Crystal record: NaLiHfTeO6 (R3)

This crystal was built from Na2TiTeO6 (R3) by replacing 50% of the Na by Li in an ordered pattern, then replacing Ti by Hf.

Structure relaxed by HSE06 in the program VASP. Also run on that structure: mBJ (VASP). Relaxed separately: r2SCAN (VASP) and the machine-learned potential SevenNet-l3i5.

Computing times, on virtual CPUs of a shared AMD EPYC server
Method | k-points | One run
HSE06 (VASP) | 3×3×3 | 5.2 min on 8 CPUs
r2SCAN (VASP) | 6×6×6 | 4.5 min on 2 CPUs
mBJ (VASP) | 6×6×6 | 6.3 min on 1 CPU
DD-PBE0 (VASP) | 3×3×3 | 4.2 min on 6 CPUs
HSE06+BSE (VASP) | 5×5×5 | 14 min on 16 CPUs
SevenNet-l3i5 | n/a | under 1 s on 1 CPU
One run is the wall time to compute the 10-atom cell from scratch, at fixed geometry with those k-points, plus any analysis of its bands, orbitals and charges, which differs between methods. One run of DD-PBE0 (VASP) leaves out the run for its permittivity. Semilocal runs correct the energies, forces and stresses of HSE06 (VASP) for a coarse k-mesh, and a single run's time leaves them out. The time of a method with +BSE in its name includes its semilocal bands and screening, but not the run whose gap it borrows.

Spin-orbit coupling is left out of the properties listed below, though the crystal holds Te. Optical values are for the mean permittivity over polarisations, from direct transitions, broadened by 0.1 eV or more, and lack excitons, local fields and phonons. They have a k-mesh of their own (12×12×12), which can leave them a few per cent off. For HSE06 they come from its own bands, often on a coarser mesh. The onset of absorption is not the band gap. In tests on known crystals, it was typically 23% too low in PBEsol and 8% too low in r2SCAN, but 9% too high with the hybrid HSE06. In tests on transparent crystals, the index at 589 nm was typically 11% too high in PBEsol and 6% too high in r2SCAN, and 3 or 4% off with the hybrid HSE06. The HSE06 k-mesh is coarse, which can put its gap about 0.05 eV off.

The crystal is trigonal (R3). Its primitive cell in extended XYZ format, in Å:
10
Lattice="2.6661 1.5393 5.104 -2.6661 1.5393 5.104 0 -3.0786 5.104" pbc="T T T"
O -0.687 -1.591 9.218
O -1.034 1.39 9.218
O 1.721 0.201 9.218
O -1.785 0.285 7.049
O 1.14 1.403 7.049
O 0.645 -1.689 7.049
Li 0 0 15.045
Na 0 0 11.085
Hf 0 0 7.948
Te 0 0 3.113

Na has 6 O at 2.29 to 2.55 Å; Li has 3 O at 2.11 Å; Hf has 6 O at 2.02 to 2.15 Å.

At 0 K, SevenNet-l3i5 finds no imaginary vibration in a supercell of 80 atoms.

Property | HSE06 | r2SCAN | SevenNet-l3i5 | mBJ
Band gap (eV) | 4.91 | 3.70 | n/a | 5.18
Formation energy (eV/atom) | −2.172 | −2.318 | −2.086 | n/a
Volume per atom (Å³) | 12.57 | 12.25 | 12.89 | n/a
Onset of strong absorption (10 per μm), in eV | 5.84 | 4.64 | n/a | 5.92
Reflectance at 589 nm (%) | 7.6 | 9.5 | n/a | 6.5
Refractive index at 589 nm | 1.76 | 1.89 | n/a | 1.69

In HSE06 the gap is indirect. BEEF-vdW in the program VASP has no result, as its relaxation didn't settle in 14 steps. Excitons were added by the Bethe-Salpeter equation (HSE06+BSE, in VASP), on PBEsol bands moved rigidly to the gap of HSE06. In tests, such excitons' binding energies lay up to 35% above those of published calculations. The ions are held still. In a polar crystal their screening weakens the real binding, at times severalfold if it is well under 1 eV. The equation's k-mesh and limited bands can put its refractive index 5% off, or 10% near the absorption edge. HSE06's gap is often 1 to 3 eV too narrow in a wide-gap crystal, and about 1 eV in a thin film, which puts the excitons too low by as much, and an index up to 15% too high. In HSE06+BSE, the lowest direct exciton's binding energy is 1.12 eV, the lowest bright exciton's energy is 3.99 eV and the mean refractive index at 589 nm is 1.95. The binding energy counts from the smallest direct gap, and that exciton is bright.